Computed properties of CuCd2GaTe2S2 (C2)

CuCd2GaTe2S2 was derived from CuCd2GaTe4 (I-42m) by replacing 50% of the Te by S in an ordered pattern.

Method
The geometry is from HSE06 (VASP, 500 eV cutoff) under symmetry constraints. Values from r2SCAN (VASP) and the machine-learned potential PET-OMat-S follow a separate relaxation.

Computing times, on virtual CPUs of a shared Intel Xeon server
Method | k-points | One run
HSE06 (VASP) | 3×3×3 | 6 min on 16 CPUs
r2SCAN (VASP) | 6×6×6 | 3.2 min on 16 CPUs
r2SCAN+D3(BJ) (VASP) | 6×6×6 | 11 min on 4 CPUs
HLE17 (VASP) | 6×6×6 | 15 min on 4 CPUs
HSE12s (VASP) | 3×3×3 | 3.8 min on 16 CPUs
PET-OMat-S | n/a | under 1 s on 1 CPU
One run is the wall time to compute the 8-atom cell from scratch, at fixed geometry with those k-points, plus any analysis of its bands, orbitals and charges, which differs between methods. Semilocal runs correct the energies, forces and stresses of HSE06 (VASP) for a coarse k-mesh, and a single run's time leaves them out.

Spin-orbit coupling is left out of the properties listed below, though the crystal holds Te. The formation energy's elemental references include the S8 molecule. The HSE06 k-mesh is coarse, which can put its gap about 0.05 eV off.

Properties
Band gap (eV): HSE06 gives 1.53, r2SCAN gives 0.82
Formation energy (eV/atom): HSE06 gives −0.570, r2SCAN gives −0.556, PET-OMat-S gives −0.445
Volume per atom (Å³): HSE06 gives 26.45, r2SCAN gives 26.15, PET-OMat-S gives 26.88
Bulk modulus (GPa): PET-OMat-S gives 49

In HSE06 the gap is direct; the valence edge is mainly Te p and Cu d. LDA in the program GPAW disagrees on the band gap, giving 0.30 eV.

Stability
At 0 K, PET-OMat-S finds no imaginary vibration in a supercell of 64 atoms. Its HSE06 energy of mixing from CuCd2GaTe4 and CuCd2GaS4 in the I-42m structure is +29 meV/atom.

Structure
The crystal is monoclinic (C2). Its primitive cell in POSCAR format:
CuCd2GaTe2S2
1.0
-2.9237 2.9865 5.9539
3.0064 -2.9865 5.9945
2.9237 2.9865 -5.9539
Cu Ga Cd S Te
1 1 2 2 2
Direct
0.9503 0 0.9503
0.5362 0.5 0.0362
0.2543 0.7152 0.4684
0.7532 0.2848 0.5391
0.8603 0.3674 0.0073
0.6399 0.6326 0.493
0.3651 0.8644 0.0051
0.1407 0.1356 0.5007